Relaxed structures: InGaSb2

In InGaSb2, every Sb atom was replaced by P or As. Each began in the structure of InGaSb2, and the atoms and the lattice relaxed within its symmetry.

InGaSb2 (P3m1), relaxed in vdW-DF2 (VASP):
{"group": "P3m1", "cell": {"a": 4.677, "c": 7.731}, "sites": [["Ga", "1a", 0, 0, 0.9976], ["In", "1b", "1/3", "2/3", 0.4952], ["Sb", "1a", 0, 0, 0.6359], ["Sb", "1b", "1/3", "2/3", 0.1113]]}

InGaSb2 (P3m1), relaxed in HSE12s (VASP):
{"group": "P3m1", "cell": {"a": 4.46, "c": 7.369}, "sites": [["Ga", "1a", 0, 0, 0.997], ["In", "1b", "1/3", "2/3", 0.4957], ["Sb", "1a", 0, 0, 0.6358], ["Sb", "1b", "1/3", "2/3", 0.1115]]}

InGaP2 (P3m1), relaxed in vdW-DF2 (VASP):
{"group": "P3m1", "cell": {"a": 4.14, "c": 6.851}, "sites": [["Ga", "1a", 0, 0, 0.9957], ["In", "1b", "1/3", "2/3", 0.496], ["P", "1a", 0, 0, 0.6387], ["P", "1b", "1/3", "2/3", 0.1096]]}

InGaAs2 (P3m1), relaxed in vdW-DF2 (VASP):
{"group": "P3m1", "cell": {"a": 4.34, "c": 7.179}, "sites": [["As", "1a", 0, 0, 0.6374], ["As", "1b", "1/3", "2/3", 0.1106], ["Ga", "1a", 0, 0, 0.9961], ["In", "1b", "1/3", "2/3", 0.4959]]}

InGaAs2 (P3m1), relaxed in HSE12s (VASP):
{"group": "P3m1", "cell": {"a": 4.146, "c": 6.848}, "sites": [["As", "1a", 0, 0, 0.6378], ["As", "1b", "1/3", "2/3", 0.1099], ["Ga", "1a", 0, 0, 0.9968], ["In", "1b", "1/3", "2/3", 0.4955]]}

InGaAs2 (P3m1), held on the lattice of InGaSb2, relaxed in LDA (GPAW):
{"group": "P3m1", "cell": {"a": 4.396, "c": 7.263}, "sites": [["As", "1a", 0, 0, 0.6347], ["As", "1b", "1/3", "2/3", 0.1115], ["Ga", "1a", 0, 0, 0.9947], ["In", "1b", "1/3", "2/3", 0.499]]}

InGaAs2 (P3m1), held on the lattice of InGaSb2, relaxed in vdW-DF2 (VASP):
{"group": "P3m1", "cell": {"a": 4.677, "c": 7.731}, "sites": [["As", "1a", 0, 0, 0.6343], ["As", "1b", "1/3", "2/3", 0.1115], ["Ga", "1a", 0, 0, 0.9947], ["In", "1b", "1/3", "2/3", 0.4994]]}
